Computed properties of LaLiGe (P63mc)

LaLiGe was built from LaAuGe (P63mc) by replacing Au by Li.

How was it computed?
We optimised the atoms and lattice with plane-wave PBEsol, keeping the symmetry. For comparison we relaxed it with the machine-learned potential PET-OMAD-S and r2SCAN.

Computing times, on virtual CPUs of a shared Intel Xeon (Granite Rapids) server
Method | k-points | One run
PBEsol | 10×10×5 | 42 s on 1 CPU
r2SCAN | 10×10×5 | 78 s on 2 CPUs
PET-OMAD-S | n/a | under 1 s on 1 CPU
One run is the wall time to compute the 6-atom cell from scratch, at fixed geometry with those k-points, plus any analysis of its bands, orbitals and charges, which differs between methods.

The density of states is a broadened average over interpolated bands, and can be 20% or more from the value at the Fermi level itself. The orbitals' densities at the program's own Fermi level add up to more than the PBEsol density of states. Two such values in three are over 10% too low, and some by half.

Where are the atoms?
The crystal is hexagonal (P63mc). Its primitive cell in POSCAR format:
LaLiGe
1.0
4.5282 0 0
-2.2641 3.9215 0
0 0 7.6651
Ge La Li
2 2 2
Direct
0.3333 0.6667 0.7851
0.6667 0.3333 0.2851
0 0 0.0102
0 0 0.5102
0.6667 0.3333 0.7418
0.3333 0.6667 0.2418

What does the calculation predict?
Property | Method and value
Formation energy (eV/atom) | PBEsol gives −0.671, PET-OMAD-S gives −0.690, r2SCAN gives −0.775
Volume per atom (Å³) | PBEsol gives 22.69, PET-OMAD-S gives 22.42, r2SCAN gives 23.61
Bulk modulus (GPa) | PBEsol gives 56, PET-OMAD-S gives 50
Density of states at E_F (states/eV per atom) | PBEsol gives 0.13, r2SCAN gives 0.08
Shear modulus (GPa) | PBEsol gives 38, PET-OMAD-S gives 30
Debye temperature from elasticity (K) | PBEsol gives 313, PET-OMAD-S gives 277
Highest phonon at Γ (cm⁻¹) | PBEsol gives 403, PET-OMAD-S gives 377

It has no band gap in PBEsol, and the states at the Fermi level are mainly La d and Ge p.

What is known of its stability?
At 0 K, PBEsol finds no imaginary vibration in a supercell of 108 atoms.